Relaxed structures: ZnMn2Se4

In ZnMn2Se4, one Zn atom in 4 was replaced by Mg or Cu. All runs used one cell of 28 atoms, in which the atoms and the lattice relaxed.

Mg substituting for Zn in ZnMn2Se4 (I41/amd), 1 in 4, spin-polarized, relaxed in PBE (VASP):
{"group": "P-4m2", "cell": {"a": 7.597, "c": 10.714}, "sites": [["Mg", "1d", 0, 0, 0.5], ["Mn", "4j", 0, 0.2518, 0.8776], ["Mn", "4k", 0.2518, 0.5, 0.6275], ["Se", "4j", 0, 0.2305, 0.1166], ["Se", "4j", 0, 0.274, 0.6392], ["Se", "4k", 0.2325, 0.5, 0.8686], ["Se", "4k", 0.2676, 0.5, 0.3847], ["Zn", "1b", 0.5, 0.5, 0], ["Zn", "2g", 0, 0.5, 0.2495]]}

Cu substituting for Zn in ZnMn2Se4 (I41/amd), 1 in 4, spin-polarized, relaxed in PBE (VASP):
{"group": "P-4m2", "cell": {"a": 7.527, "c": 10.597}, "sites": [["Cu", "1d", 0, 0, 0.5], ["Mn", "4j", 0, 0.2495, 0.8721], ["Mn", "4k", 0.2448, 0.5, 0.6247], ["Se", "4j", 0, 0.2322, 0.1156], ["Se", "4j", 0, 0.2642, 0.6305], ["Se", "4k", 0.2311, 0.5, 0.8653], ["Se", "4k", 0.2704, 0.5, 0.3838], ["Zn", "1b", 0.5, 0.5, 0], ["Zn", "2g", 0, 0.5, 0.2514]]}
